Crystal record: AgAu5Ge2 (Amm2)

AgAu5Ge2 was modelled from Cu3Ge (P63/mmc) by replacing Cu by Ag, then replacing 83.3% of the Ag by Au in an ordered pattern.

How was it computed?
We optimised the atoms and lattice with plane-wave PBEsol in VASP, keeping the symmetry.

Computing times, on virtual CPUs of a shared Intel Xeon server
Method | k-points | One run
PBEsol (VASP) | 8×8×9 | not given
r2SCAN (GPAW) | 8×8×9 | 4.5 min on 8 CPUs
r2SCAN-L (VASP) | 8×8×9 | not given
One run is the wall time to compute the 8-atom cell from scratch, at fixed geometry with those k-points, plus any analysis of its bands, orbitals and charges, which differs between methods.

The density of states is a broadened average over interpolated bands, and can be 20% or more from the value at the Fermi level itself.

Where are the atoms?
The crystal is orthorhombic (Amm2). Its primitive cell in fractional coordinates:
a, b, c = 5.686, 5.686, 4.878 Å; α, β, γ = 90°, 90°, 119.17°
Au 0.8373 0.6593 0.25
Au 0.1598 0.3367 0.75
Au 0.1623 0.8377 0.75
Au 0.3407 0.1627 0.25
Au 0.6633 0.8402 0.75
Ag 0.8402 0.1598 0.25
Ge 0.3366 0.6634 0.25
Ge 0.6598 0.3402 0.75

What does the calculation predict?
Method | Formation energy (eV/atom) | Volume per atom (Å³) | Density of states within 0.4 eV of E_F (states/eV per atom)
PBEsol | 0.042 | 17.22 | 0.32

It has no band gap in PBEsol. The machine-learned potential PET-MAD-S 1.6 has no result, as it relaxes the crystal to another structure.

What is known of its stability?
In PBEsol it is unstable against its elements.